Crystal record: HfTiFe2H2 (Amm2)

This crystal was derived from ZrTiFe2H2 (Amm2; itself made from ZrNiH by substitution) by replacing Zr by Hf.

Method
Structure relaxed by PBE in a DFT program. Relaxed separately: the machine-learned potential MACE-MPA-0.

Computing times, on virtual CPUs of a shared Intel Xeon (Granite Rapids) server
Method | k-points | One run
PBE | 9×13×13 | 1.7 min on 8 CPUs
r2SCAN | 9×13×13 | 4.2 min on 4 CPUs
MACE-MPA-0 | n/a | under 1 s on 1 CPU
One run is the wall time to compute the 6-atom cell from scratch, at fixed geometry with those k-points, plus any analysis of its bands, orbitals and charges, which differs between methods.

The density of states is a broadened average over interpolated bands, and can be 20% or more from the value at the Fermi level itself. The spins were started parallel, and another order may lie lower.

Structure
The crystal is orthorhombic, Amm2 (No. 38), with a = 4.193 Å, b = 2.987 Å, c = 9.952 Å. Its sites are H 2b (1/2, 0, 0.827), 2a (0, 0, 0.173); Ti 2b (1/2, 0, 0.137); Fe 2b (1/2, 0, 0.420), 2a (0, 0, 0.586); Hf 2a (0, 0, 0.857).

Properties
Property | PBE | MACE-MPA-0
Formation energy (eV/atom) | −0.196 | −0.275
Spin moment per atom (μB) | 0.07 | n/a
Volume per atom (Å³) | 10.39 | 10.15
Bulk modulus (GPa) | n/a | 156
Density of states at E_F (states/eV per atom) | 0.76 | n/a

It has no band gap in PBE, and the states at the Fermi level are mainly Fe d.

Stability
At 0 K, MACE-MPA-0 finds no imaginary vibration in a supercell of 48 atoms.